SnPb8Si (Cm)

This crystal was derived from SnGe8Si (Cm; itself made from Ge by substitution) by replacing Ge by Pb.

How was it computed?
We optimised the atoms and lattice with plane-wave PBEsol, keeping the symmetry. For comparison we relaxed it with the machine-learned potential PET-OMat-S and r2SCAN.

Computing times, on virtual CPUs of a shared Intel Xeon (Granite Rapids) server
Method | k-points | One run
PBEsol | 7×7×7 | 3.1 min on 6 CPUs
r2SCAN | 7×7×7 | 1.8 min on 6 CPUs
PET-OMat-S | n/a | under 1 s on 1 CPU
One run is the wall time to compute the 10-atom cell from scratch, at fixed geometry with those k-points, plus any analysis of its bands, orbitals and charges, which differs between methods.

A machine-learned potential finds that this structure, once disturbed, distorts and gains at least 169 meV per atom. The density of states is a broadened average over interpolated bands, and can be 20% or more from the value at the Fermi level itself.

What does the calculation predict?
Formation energy (eV/atom): PBEsol gives 0.328, PET-OMat-S gives 0.307, r2SCAN gives 0.218
Volume per atom (Å³): PBEsol gives 38.05, PET-OMat-S gives 40.02, r2SCAN gives 38.69
Density of states at E_F (states/eV per atom): PBEsol gives 0.24, r2SCAN gives 0.21
Highest phonon at Γ (cm⁻¹): PBEsol gives 263, PET-OMat-S gives 254

It has no band gap in PBEsol, and the states at the Fermi level are mainly Pb p.

What is known of its stability?
At 0 K, PBEsol finds no imaginary vibration at the zone centre, though PET-OMat-S finds a vibration that is very soft or unstable. In PBEsol it is unstable against its elements.

Where are the atoms?
The crystal is monoclinic, Cm (No. 8), with a = 15.732 Å, b = 4.733 Å, c = 11.669 Å, β = 118.9°. Its sites are Si 2a (0.3961, 0, 0.3464); Pb 2a (0.0078, 0, 0.0016), 2a (0.5807, 0, 0.3909), 2a (0.1952, 0, 0.5427), 2a (0.2061, 0, 0.8045), 2a (0.8072, 0, 0.9663), 2a (0.8088, 0, 0.2245), 2a (0.3963, 0, 0.5766), 2a (0.9989, 0, 0.7401); Sn 2a (0.6030, 0, 0.1564).